Crystal record: CoCuAl6 (P-6m2)

CoCuAl6 was built from IrCuAl6 (P-6m2; itself made from IrAl3 by substitution) by replacing Ir by Co.

How was it computed?
VASP relaxed the cell in LDA, with PBE PAW potentials (Al, Co, Cu), a 500 eV cutoff, Gaussian smearing of 0.1 eV. A copy was also relaxed with the machine-learned potential PET-OMat-S.

Computing times, on virtual CPUs of a shared server
Method | k-points | One run
LDA (VASP) | 10×10×5 | 73 s on 1 CPU
PET-OMat-S | n/a | under 1 s on 1 CPU
One run is the wall time to compute the 8-atom cell from scratch, at fixed geometry with those k-points, plus any analysis of its bands, orbitals and charges, which differs between methods.

A machine-learned potential finds that this structure, once disturbed, distorts and gains at least 86 meV per atom. The density of states is a broadened average over interpolated bands, and can be 20% or more from the value at the Fermi level itself. The properties listed below are for a state with no moment on Co.

What does the calculation predict?
Property | Method and value
Formation energy (eV/atom) | LDA gives −0.187, PET-OMat-S gives −0.167
Volume per atom (Å³) | LDA gives 14.14, PET-OMat-S gives 14.90
Density of states at E_F (states/eV per atom) | LDA gives 0.39

It has no band gap in LDA.

What is known of its stability?
At 0 K, PET-OMat-S finds it unstable, with imaginary vibration at the zone centre (down to 92i cm⁻¹).

Where are the atoms?
The crystal is hexagonal (P-6m2). Its primitive cell in fractional coordinates:
a, b, c = 4.187, 4.187, 7.449 Å; α, β, γ = 90°, 90°, 120°
Al 0.6667 0.3333 0
Al 0.6667 0.3333 0.5
Al 0 0 0.3301
Al 0.3333 0.6667 0.8201
Al 0.3333 0.6667 0.1799
Al 0 0 0.6699
Cu 0 0 0
Co 0.3333 0.6667 0.5